Crystal record: HfZr2MoO8 (P-4m2)

HfZr2MoO8 was built from HfZr2TiO8 (P-4m2; itself made from HfO2 by substitution) by replacing Ti by Mo.

PBE: plane-wave DFT (VASP), gave the structure
SevenNet-0: machine-learned potential, relaxed for itself

Computing times, on virtual CPUs of a shared server
Method | k-points | One run
PBE (VASP) | 7×7×3 | 5.5 min on 2 CPUs
SevenNet-0 | n/a | under 1 s on 1 CPU
One run is the wall time to compute the 12-atom cell from scratch, at fixed geometry with those k-points, plus any analysis of its bands, orbitals and charges, which differs between methods.

The spins were started parallel, and another order may lie lower.

The crystal is tetragonal (P-4m2). Its primitive cell in POSCAR format:
HfZr2MoO8
1.0
3.5846 0 0
0 3.5846 0
0 0 10.3009
O Mo Zr Hf
8 1 2 1
Direct
0 0.5 0.3608
0.5 0 0.3963
0.5 0 0.1469
0 0.5 0.1034
0 0.5 0.8531
0.5 0 0.8966
0.5 0 0.6392
0 0.5 0.6037
0 0 0.5
0.5 0.5 0.2526
0.5 0.5 0.7474
0 0 0

Hf has 8 O at 2.08 to 2.35 Å; Zr has 8 O at 2.10 to 2.36 Å; Mo has 8 O at 2.09 to 2.30 Å.

Property | PBE | SevenNet-0
Band gap (eV) | 0.43 | n/a
Formation energy (eV/atom) | −2.974 | n/a
Spin moment per atom (μB) | 0.17 | n/a
Volume per atom (Å³) | 11.03 | 11.23
Bulk modulus (GPa) | n/a | 171
Harmonic-mean hole mass (m_e) | 2.05 | n/a

In PBE the valence edge is mainly Mo d and O p; the conduction edge is mainly Mo d. Local-orbital PBE in the program CP2K has no result, as it failed a test of convergence.

At 0 K, SevenNet-0 finds it unstable, with imaginary vibration in a supercell of 48 atoms (down to 37i cm⁻¹).